Crystal record: Ti2NbCuAl4 (Pmmm)

Ti2NbCuAl4 was built from Ti2NbRuAl4 (Pmmm; itself made from Ti3Al5 by substitution) by replacing Ru by Cu.

How was it computed?
Structure relaxed by r2SCAN in the program VASP. Relaxed separately: PBEsol (VASP) and the machine-learned potential SevenNet-0.

Computing times, on virtual CPUs of a shared Intel Xeon server
Method | k-points | One run
r2SCAN (VASP) | 9×9×5 | not given
r2SCAN (GPAW) | 9×9×5 | 2.7 min on 8 CPUs
PBEsol (VASP) | 9×9×5 | not given
TM (VASP) | 9×9×5 | not given
HSE06 (VASP) | 8×8×4 | not given
SevenNet-0 | n/a | under 1 s on 1 CPU
One run is the wall time to compute the 8-atom cell from scratch, at fixed geometry with those k-points, plus any analysis of its bands, orbitals and charges, which differs between methods. HSE06 (VASP) takes its exact exchange from every second k-point along each axis.

The thermal expansion is from quasi-harmonic theory to first order, for the perfect crystal. Against 85 measured crystals, PBEsol's mean coefficient was typically 8% off in insulators and 12% in metals, mostly too low, and one time in ten a quarter off or more. The phonons were computed in supercells, with k-meshes of their own and a smearing of 0.3 eV. The heat capacity is that of harmonic phonons and any free electrons at the static lattice, with the work of expansion. Against 97 measured crystals, PBEsol's heat capacity was typically 1.5% off, and one time in ten 5% or more.

Where are the atoms?
The crystal is orthorhombic (Pmmm). Its primitive cell in POSCAR format:
Ti2NbCuAl4
1.0
3.7872 0 0
0 4.0353 0
0 0 8.0652
Al Ti Nb Cu
4 2 1 1
Direct
0 0 0
0.5 0.5 0.5
0.5 0 0.2592
0.5 0 0.7408
0 0.5 0.2603
0 0.5 0.7397
0.5 0.5 0
0 0 0.5

What does the calculation predict?
Property | Method and value
Formation energy (eV/atom) | r2SCAN gives −0.415, PBEsol gives −0.380, SevenNet-0 gives −0.397
Volume per atom (Å³) | r2SCAN gives 15.41, PBEsol gives 15.20, SevenNet-0 gives 15.74
Mean linear thermal expansion coefficient at 300 K (10⁻⁶/K) | PBEsol gives 9.98
Heat capacity at constant pressure at 300 K (J/(K·mol of atoms)) | PBEsol gives 22.9

It has no band gap in r2SCAN. It has none in HSE06 either.

What is known of its stability?
At 0 K, PBEsol finds no imaginary vibration at the zone centre.